Relaxed structures: AlN

Films of AlN with (110) faces were cut to different thicknesses. Each has the bulk's composition, and bare surfaces. The in-plane lattice was held at the bulk's, and all atoms relaxed.

The (110) surface of AlN (F-43m), 4.7 Å film, relaxed in WC (GPAW):
6
Lattice="4.385 0 0 0 3.1007 0 0 0 16.1131" pbc="T T F"
N 1.169 0 6.502
Al 2.058 1.55 6.669
Al 0.056 0 8.057
N 3.358 1.55 8.057
Al 2.058 1.55 9.445
N 1.169 0 9.611

The (110) surface of AlN (F-43m), 4.7 Å film, relaxed in RPBE (SIESTA):
6
Lattice="4.4156 0 0 0 3.1223 0 0 0 16.1131" pbc="T T F"
N 1.171 0 6.469
Al 2.069 1.561 6.662
Al 0.065 0 8.057
N 3.39 1.561 8.057
Al 2.069 1.561 9.451
N 1.171 0 9.644

The (110) surface of AlN (F-43m), 7.8 Å film, relaxed in WC (GPAW):
10
Lattice="4.385 0 0 0 3.1007 0 0 0 19.2262" pbc="T T F"
N 1.157 0 6.518
Al 2.035 1.55 6.705
Al 0.031 0 8.018
N 3.333 1.55 8.052
N 1.114 0 9.613
Al 2.218 1.55 9.613
Al 0.031 0 11.208
N 3.333 1.55 11.174
Al 2.035 1.55 12.521
N 1.157 0 12.709

The (110) surface of AlN (F-43m), 7.8 Å film, relaxed in RPBE (SIESTA):
10
Lattice="4.4156 0 0 0 3.1223 0 0 0 19.2262" pbc="T T F"
N 1.158 0 6.478
Al 2.044 1.561 6.693
Al 0.035 0 8.006
N 3.361 1.561 8.041
N 1.126 0 9.613
Al 2.237 1.561 9.613
Al 0.035 0 11.221
N 3.361 1.561 11.185
Al 2.044 1.561 12.533
N 1.158 0 12.749

The (110) surface of AlN (F-43m), 10.9 Å film, relaxed in WC (GPAW):
14
Lattice="4.385 0 0 0 3.1007 0 0 0 22.3394" pbc="T T F"
N 1.15 0 6.523
Al 2.027 1.55 6.712
Al 0.02 0 8.019
N 3.324 1.55 8.059
N 1.111 0 9.614
Al 2.21 1.55 9.629
Al 0.024 0 11.17
N 3.312 1.55 11.17
N 1.111 0 12.725
Al 2.21 1.55 12.71
Al 0.02 0 14.32
N 3.324 1.55 14.28
Al 2.027 1.55 15.627
N 1.15 0 15.816

The (110) surface of AlN (F-43m), 10.9 Å film, relaxed in RPBE (SIESTA):
14
Lattice="4.4156 0 0 0 3.1223 0 0 0 22.3394" pbc="T T F"
N 1.151 0 6.475
Al 2.035 1.561 6.691
Al 0.024 0 7.998
N 3.351 1.561 8.039
N 1.121 0 9.605
Al 2.228 1.561 9.621
Al 0.025 0 11.17
N 3.337 1.561 11.17
N 1.121 0 12.734
Al 2.228 1.561 12.719
Al 0.024 0 14.342
N 3.351 1.561 14.3
Al 2.035 1.561 15.648
N 1.151 0 15.865

The (110) surface of AlN (F-43m), 14.0 Å film, relaxed in PBE (Quantum ESPRESSO):
18
Lattice="4.4064 0 0 0 3.1158 0 0 0 25.4525" pbc="T T F"
N 1.156 0 6.506
Al 2.028 1.558 6.697
Al 0.014 0 8.003
N 3.336 1.558 8.042
N 1.113 0 9.607
Al 2.217 1.558 9.622
Al 0.018 0 11.164
N 3.322 1.558 11.169
N 1.117 0 12.726
Al 2.218 1.558 12.726
Al 0.018 0 14.288
N 3.322 1.558 14.283
N 1.113 0 15.846
Al 2.217 1.558 15.831
Al 0.014 0 17.45
N 3.336 1.558 17.41
Al 2.028 1.558 18.756
N 1.156 0 18.946

The (110) surface of AlN (F-43m), 14.0 Å film, relaxed in WC (GPAW):
18
Lattice="4.385 0 0 0 3.1007 0 0 0 25.4525" pbc="T T F"
N 1.145 0 6.528
Al 2.023 1.55 6.718
Al 0.015 0 8.024
N 3.319 1.55 8.064
N 1.107 0 9.619
Al 2.206 1.55 9.635
Al 0.018 0 11.171
N 3.306 1.55 11.176
N 1.111 0 12.726
Al 2.207 1.55 12.726
Al 0.018 0 14.282
N 3.306 1.55 14.276
N 1.107 0 15.834
Al 2.206 1.55 15.818
Al 0.015 0 17.429
N 3.319 1.55 17.388
Al 2.023 1.55 18.735
N 1.145 0 18.924

The (110) surface of AlN (F-43m), 14.0 Å film, relaxed in RPBE (SIESTA):
18
Lattice="4.4156 0 0 0 3.1223 0 0 0 25.4525" pbc="T T F"
N 1.146 0 6.471
Al 2.031 1.561 6.687
Al 0.019 0 7.993
N 3.346 1.561 8.035
N 1.117 0 9.6
Al 2.223 1.561 9.617
Al 0.019 0 11.162
N 3.331 1.561 11.167
N 1.12 0 12.726
Al 2.223 1.561 12.726
Al 0.019 0 14.291
N 3.331 1.561 14.285
Al 2.223 1.561 15.835
N 1.117 0 15.852
N 3.346 1.561 17.417
Al 0.019 0 17.459
Al 2.031 1.561 18.765
N 1.146 0 18.982
